Relaxed structures: P2Se5

Biaxial strain was applied to P2Se5 in the (100) plane. Positive strain is tensile. The atoms and the rest of the lattice relaxed, so that the only stress is the imposed one.

P2Se5 (Fdd2), relaxed in PBEsol (GPAW):
{"group": "Fdd2", "cell": {"a": 10.093, "b": 22.457, "c": 6.884}, "sites": [["P", "16b", 0.0848, 0.4246, 0.9032], ["Se", "8a", 0, 0, 0.2077], ["Se", "16b", 0.0297, 0.1623, 0.3777], ["Se", "16b", 0.104, 0.19, 0.9373]]}

P2Se5 (Fdd2), relaxed in optB88-vdW (CP2K):
{"group": "Fdd2", "cell": {"a": 10.326, "b": 22.673, "c": 6.912}, "sites": [["P", "16b", 0.0899, 0.425, 0.9012], ["Se", "8a", 0, 0, 0.2], ["Se", "16b", 0.0107, 0.1659, 0.3798], ["Se", "16b", 0.1044, 0.1896, 0.941]]}

P2Se5 (Fdd2), -2.4% biaxial strain in the (100) plane, relaxed in PBEsol (GPAW):
{"group": "Fdd2", "cell": {"a": 10.205, "b": 21.918, "c": 6.718}, "sites": [["P", "16b", 0.0878, 0.4246, 0.9002], ["Se", "8a", 0, 0, 0.1964], ["Se", "16b", 0.0193, 0.1659, 0.3757], ["Se", "16b", 0.1086, 0.1876, 0.9479]]}

P2Se5 (Fdd2), -2.4% biaxial strain in the (100) plane, relaxed in optB88-vdW (CP2K):
{"group": "Fdd2", "cell": {"a": 10.439, "b": 22.13, "c": 6.746}, "sites": [["P", "16b", 0.0935, 0.4252, 0.898], ["Se", "8a", 0, 0, 0.1899], ["Se", "16b", 0.0007, 0.3305, 0.8795], ["Se", "16b", 0.1033, 0.1877, 0.9496]]}

P2Se5 (Fdd2), -1.2% biaxial strain in the (100) plane, relaxed in PBEsol (GPAW):
{"group": "Fdd2", "cell": {"a": 10.14, "b": 22.188, "c": 6.801}, "sites": [["P", "16b", 0.0866, 0.4246, 0.9016], ["Se", "8a", 0, 0, 0.2022], ["Se", "16b", 0.0239, 0.1642, 0.3765], ["Se", "16b", 0.1067, 0.1887, 0.9428]]}

P2Se5 (Fdd2), -1.2% biaxial strain in the (100) plane, relaxed in optB88-vdW (CP2K):
{"group": "Fdd2", "cell": {"a": 10.385, "b": 22.402, "c": 6.829}, "sites": [["P", "16b", 0.0916, 0.425, 0.8996], ["Se", "8a", 0, 0, 0.195], ["Se", "16b", 0.0052, 0.1677, 0.3795], ["Se", "16b", 0.1044, 0.1886, 0.9454]]}

P2Se5 (Fdd2), +1.2% biaxial strain in the (100) plane, relaxed in PBEsol (GPAW):
{"group": "Fdd2", "cell": {"a": 10.045, "b": 22.727, "c": 6.966}, "sites": [["P", "16b", 0.0832, 0.4247, 0.9049], ["Se", "8a", 0, 0, 0.2131], ["Se", "16b", 0.0358, 0.1603, 0.379], ["Se", "16b", 0.1001, 0.1912, 0.9315]]}

P2Se5 (Fdd2), +1.2% biaxial strain in the (100) plane, relaxed in optB88-vdW (CP2K):
{"group": "Fdd2", "cell": {"a": 10.273, "b": 22.946, "c": 6.995}, "sites": [["P", "16b", 0.0879, 0.425, 0.9028], ["Se", "8a", 0, 0, 0.2047], ["Se", "16b", 0.0169, 0.164, 0.3805], ["Se", "16b", 0.1038, 0.1908, 0.9363]]}

P2Se5 (Fdd2), +2.4% biaxial strain in the (100) plane, relaxed in PBEsol (GPAW):
{"group": "Fdd2", "cell": {"a": 9.988, "b": 22.996, "c": 7.049}, "sites": [["P", "16b", 0.0816, 0.4248, 0.9063], ["Se", "8a", 0, 0, 0.2183], ["Se", "16b", 0.0413, 0.1586, 0.3807], ["Se", "16b", 0.096, 0.192, 0.9259]]}

P2Se5 (Fdd2), +2.4% biaxial strain in the (100) plane, relaxed in optB88-vdW (CP2K):
{"group": "Fdd2", "cell": {"a": 10.214, "b": 23.218, "c": 7.078}, "sites": [["P", "16b", 0.0862, 0.4251, 0.9044], ["Se", "8a", 0, 0, 0.2096], ["Se", "16b", 0.0228, 0.1621, 0.3814], ["Se", "16b", 0.1017, 0.192, 0.9314]]}

P2Se5 (Fdd2), +2.4% biaxial strain in the (100) plane, other dimensions held, relaxed in PBEsol (GPAW):
{"group": "Fdd2", "cell": {"a": 10.09, "b": 22.996, "c": 7.049}, "sites": [["P", "16b", 0.0803, 0.4247, 0.9067], ["Se", "8a", 0, 0, 0.2181], ["Se", "16b", 0.0441, 0.1581, 0.3811], ["Se", "16b", 0.0966, 0.1922, 0.9252]]}

P2Se5 (Fdd2), +2.4% biaxial strain in the (100) plane, other dimensions held, relaxed in optB88-vdW (CP2K):
{"group": "Fdd2", "cell": {"a": 10.327, "b": 23.218, "c": 7.078}, "sites": [["P", "16b", 0.0848, 0.425, 0.9047], ["Se", "8a", 0, 0, 0.2094], ["Se", "16b", 0.0258, 0.1616, 0.3818], ["Se", "16b", 0.1025, 0.1922, 0.9307]]}
